Relaxed structures: LiBa2ReN4

The amount of W in LiBa2ReN4 was varied, by putting it in place of one Re atom in cells of 64 and 32 atoms. In each cell the atoms and the lattice relaxed.

W substituting for Re in LiBa2ReN4 (P21/m), 12.5% W, spin-polarized, relaxed in HSE06:
64
Lattice="-3.9609 5.9952 -7.0649 3.9609 5.9952 7.0649 9.0985 0 -7.0818" pbc="T T T"
N 4.234 6.048 -12.258
Li 5.145 4.496 -11.536
Ba 5.673 7.514 -10.063
N 5.988 4.496 -9.656
N 3.467 5.941 -8.969
Re 4.479 4.496 -8.608
Ba 7.699 4.496 -7.459
Ba 7.746 10.492 -7.451
Ba 1.157 4.496 -7.434
N 6.7 1.459 -7.294
N 0.209 7.486 -7.286
N 6.7 7.533 -7.294
N 4.916 4.496 -6.868
Ba 3.947 7.394 -6.69
Re 7.174 1.491 -5.567
Re 0.664 7.491 -5.554
Re 7.174 7.502 -5.567
N 1.673 2.955 -5.191
N 8.174 2.952 -5.227
N 1.673 6.038 -5.191
N 8.174 6.041 -5.227
N 1.676 8.936 -5.192
N 8.195 8.94 -5.193
N 5.671 1.508 -4.505
Li 9.119 4.496 -4.494
N -0.841 7.489 -4.498
N 5.671 7.485 -4.505
Li 2.592 10.492 -4.48
Li 2.565 4.496 -4.445
Ba -0.534 4.496 -4.091
Ba 5.989 4.496 -4.109
Ba 5.998 10.492 -4.074
Ba 3.102 1.496 -2.974
Ba 3.102 7.496 -2.974
Ba 9.634 7.474 -2.998
Li 6.518 1.499 -2.621
N 3.414 4.496 -2.572
N 9.987 4.496 -2.644
Li -0.003 7.496 -2.614
Li 6.518 7.494 -2.621
N 3.417 10.492 -2.574
N 0.898 3.046 -1.878
N 7.432 3.023 -1.873
N 0.898 5.947 -1.878
N 7.432 5.97 -1.873
N 0.906 9.039 -1.88
N 7.428 9.047 -1.904
Re 1.908 4.496 -1.514
W 8.467 4.496 -1.545
Re 1.912 10.492 -1.519
Ba 5.153 4.496 -0.378
N 4.17 7.502 -0.221
N 2.358 4.496 0.217
N 2.361 10.492 0.215
N 8.935 4.496 0.31
Ba 1.404 1.5 0.369
Ba 1.404 7.493 0.369
Ba 7.907 7.594 0.375
Re 4.625 7.497 1.511
N 5.637 6.052 1.873
N 3.12 7.499 2.567
Ba 3.416 4.496 2.973
Li 3.958 7.492 4.45
N 4.867 5.949 5.185

W substituting for Re in LiBa2ReN4 (P21/m), 12.5% W, spin-polarized, relaxed in PBEsol:
64
Lattice="-4.0146 5.9549 -6.9749 4.0146 5.9549 6.9749 8.9833 0 -6.8579" pbc="T T T"
N 4.101 5.996 -12.001
Li 5.099 4.466 -11.346
Ba 5.51 7.465 -9.833
N 5.887 4.466 -9.435
N 3.353 5.915 -8.729
Re 4.378 4.466 -8.372
Ba 1.082 4.466 -7.324
Ba 7.588 4.466 -7.268
Ba 7.614 10.421 -7.265
N 0.136 7.437 -7.221
N 6.611 1.454 -7.147
N 6.611 7.479 -7.147
N 4.837 4.466 -6.619
Ba 3.866 7.396 -6.501
Re 0.597 7.441 -5.471
Re 7.084 1.481 -5.398
Re 7.084 7.452 -5.398
N 1.615 2.948 -5.108
N 8.094 2.946 -5.057
N 1.615 5.984 -5.108
N 8.094 5.986 -5.057
N 1.623 8.889 -5.109
N 8.115 8.892 -5.027
Li 2.636 10.421 -4.471
Li 2.606 4.466 -4.432
Li 9.121 4.466 -4.376
N -0.909 7.439 -4.404
N 5.577 1.491 -4.333
N 5.577 7.441 -4.333
Ba -0.542 4.466 -4.012
Ba 5.953 4.466 -3.934
Ba 5.952 10.421 -3.931
Ba 3.022 1.487 -2.911
Ba 3.022 7.445 -2.911
Ba 9.525 7.422 -2.858
N 3.39 4.466 -2.522
N 9.943 4.466 -2.507
Li -0.122 7.447 -2.493
N 3.397 10.421 -2.525
Li 6.358 1.486 -2.405
Li 6.358 7.447 -2.405
N 0.862 3.012 -1.814
N 0.862 5.92 -1.814
N 0.875 8.965 -1.818
N 7.368 8.972 -1.754
N 7.359 2.99 -1.746
N 7.359 5.943 -1.746
Re 1.884 4.466 -1.453
Re 1.892 10.421 -1.458
W 8.418 4.466 -1.393
Ba 5.12 4.466 -0.354
N 4.15 7.45 -0.246
N 2.341 4.466 0.296
N 2.347 10.421 0.295
Ba 1.4 1.487 0.403
N 8.89 4.466 0.43
Ba 1.4 7.445 0.403
Ba 7.881 7.491 0.474
Re 4.612 7.447 1.504
N 5.637 5.999 1.866
N 3.106 7.448 2.571
Ba 3.463 4.466 2.965
Li 3.892 7.44 4.482
N 4.89 5.923 5.157

W substituting for Re in LiBa2ReN4 (P21/m), 12.5% W, spin-polarized, relaxed in r2SCAN:
64
Lattice="-3.9934 6.0103 -7.0679 3.9934 6.0103 7.0679 9.0953 0 -7.0411" pbc="T T T"
N 4.212 6.062 -12.228
Li 5.147 4.508 -11.526
Ba 5.652 7.533 -10.03
N 5.97 4.508 -9.63
N 3.438 5.958 -8.931
Re 4.457 4.508 -8.572
Ba 1.141 4.508 -7.434
Ba 7.695 4.508 -7.434
Ba 7.733 10.518 -7.429
N 6.705 1.46 -7.276
N 0.195 7.505 -7.294
N 6.705 7.555 -7.276
N 4.902 4.508 -6.82
Ba 3.932 7.434 -6.656
Re 7.178 1.493 -5.534
Re 0.65 7.51 -5.549
Re 7.178 7.523 -5.534
N 1.665 2.964 -5.185
N 8.183 2.96 -5.195
N 1.665 6.052 -5.185
N 8.183 6.055 -5.195
N 1.672 8.96 -5.187
N 8.206 8.964 -5.16
N 5.669 1.507 -4.467
Li 2.583 4.508 -4.459
Li 9.152 4.508 -4.48
N -0.859 7.509 -4.484
N 5.669 7.508 -4.467
Li 2.612 10.518 -4.494
Ba -0.55 4.508 -4.089
Ba 5.99 4.508 -4.077
Ba 5.998 10.518 -4.047
Ba 3.098 1.501 -2.962
Ba 3.098 7.515 -2.962
Ba 9.645 7.493 -2.962
Li 6.496 1.501 -2.564
N 3.411 4.508 -2.57
N 10.002 4.508 -2.617
Li -0.039 7.515 -2.587
Li 6.496 7.515 -2.564
N 3.417 10.518 -2.572
N 0.883 3.052 -1.867
N 0.883 5.963 -1.867
N 0.895 9.06 -1.87
N 7.431 9.068 -1.863
N 7.432 3.029 -1.844
N 7.432 5.986 -1.844
Re 1.901 4.508 -1.504
W 8.478 4.508 -1.507
Re 1.907 10.518 -1.509
Ba 5.164 4.508 -0.374
N 4.188 7.52 -0.226
N 2.351 4.508 0.242
N 2.356 10.518 0.239
N 8.946 4.508 0.339
Ba 1.404 1.502 0.385
Ba 1.404 7.513 0.385
Ba 7.925 7.591 0.412
Re 4.644 7.516 1.519
N 5.665 6.066 1.881
N 3.134 7.517 2.584
Ba 3.436 4.508 2.978
Li 3.955 7.51 4.481
N 4.888 5.965 5.198

W substituting for Re in LiBa2ReN4 (P21/m), 25% W, spin-polarized, relaxed in HSE06:
32
Lattice="3.964 0 7.0799 -6.5316 6.0054 0.0065 -6.5316 -6.0054 0.0065" pbc="T T T"
N -4.176 -1.501 0.193
N -10.665 -1.501 0.346
Ba -5.149 -4.39 0.394
Ba -5.149 1.388 0.394
Re -8.454 1.489 1.526
Re -1.922 1.513 1.52
N -7.439 -3.048 1.9
N -7.439 0.045 1.9
N -0.912 0.058 1.853
N -7.444 2.945 1.86
Li -6.527 -1.501 2.649
N -9.956 1.508 2.588
N -3.424 1.495 2.581
Li -6.509 4.504 2.572
Ba -9.645 -1.501 3.013
Ba -3.105 -1.501 2.988
Ba -5.993 1.483 4.108
Ba 0.538 1.52 4.101
Li -2.57 -4.499 4.463
N -5.644 -1.501 4.477
N 0.858 -1.501 4.481
Li -2.57 1.496 4.463
N -1.658 -2.949 5.178
N -1.658 -0.054 5.178
N -8.203 -0.026 5.243
N -1.671 3.029 5.236
Re -0.647 -1.501 5.532
W -7.168 -1.501 5.572
Ba -3.932 -1.501 6.72
Ba -3.948 4.504 6.708
N -4.969 1.453 6.879
N 1.563 1.55 6.873

W substituting for Re in LiBa2ReN4 (P21/m), 25% W, spin-polarized, relaxed in PBEsol:
32
Lattice="4.0074 0 6.9881 -6.5002 5.961 -0.0512 -6.5002 -5.961 -0.0512" pbc="T T T"
N -4.141 -1.49 0.216
N -10.612 -1.49 0.275
Ba -5.119 -4.408 0.358
Ba -5.119 1.428 0.358
Re -8.403 1.48 1.41
Re -1.903 1.5 1.462
N -7.378 2.936 1.741
N -7.382 -3.014 1.792
N -7.382 0.034 1.792
N -0.877 0.044 1.792
Li -6.352 4.471 2.388
N -3.408 -4.457 2.526
Li -6.39 -1.49 2.485
N -3.408 1.476 2.526
Ba -9.543 -1.49 2.888
Ba -3.041 -1.49 2.92
Ba -5.964 1.468 3.961
Ba 0.537 1.513 4.012
N -5.55 -1.49 4.332
N -5.584 4.471 4.335
Li -2.612 -4.463 4.441
Li -2.612 1.482 4.441
N -1.612 -2.942 5.097
N -8.138 -0.013 5.089
N -1.612 -0.039 5.097
N -1.638 2.993 5.14
W -7.079 -1.49 5.443
Re -0.589 -1.49 5.451
Ba -3.866 -1.49 6.537
Ba -3.867 4.471 6.516
N -4.872 1.437 6.651
N 1.628 1.543 6.702

W substituting for Re in LiBa2ReN4 (P21/m), 25% W, spin-polarized, relaxed in r2SCAN:
32
Lattice="3.9933 0 7.0825 -6.5464 6.0184 -0.0123 -6.5464 -6.0184 -0.0123" pbc="T T T"
N -4.19 -1.505 0.2
N -10.697 -1.505 0.315
Ba -5.162 -4.421 0.387
Ba -5.162 1.412 0.387
Re -8.464 1.493 1.499
Re -1.918 1.517 1.511
N -0.899 0.057 1.845
N -7.446 2.952 1.832
N -7.444 -3.053 1.876
N -7.444 0.044 1.876
Li -6.488 4.514 2.528
Li -6.508 -1.505 2.606
N -9.972 1.511 2.566
N -3.425 1.498 2.578
Ba -9.656 -1.505 2.985
Ba -3.107 -1.505 2.975
Ba -5.996 1.486 4.083
Ba 0.55 1.523 4.095
N -5.643 -1.505 4.447
Li -2.589 -4.508 4.476
N 0.873 -1.505 4.469
Li -2.589 1.499 4.476
N -1.656 -2.957 5.174
N -1.656 -0.052 5.174
N -8.217 -0.025 5.213
N -1.67 3.034 5.225
Re -0.637 -1.505 5.53
W -7.171 -1.505 5.552
Ba -3.923 -1.505 6.686
Ba -3.936 4.514 6.674
N -4.947 1.454 6.839
N 1.599 1.555 6.852
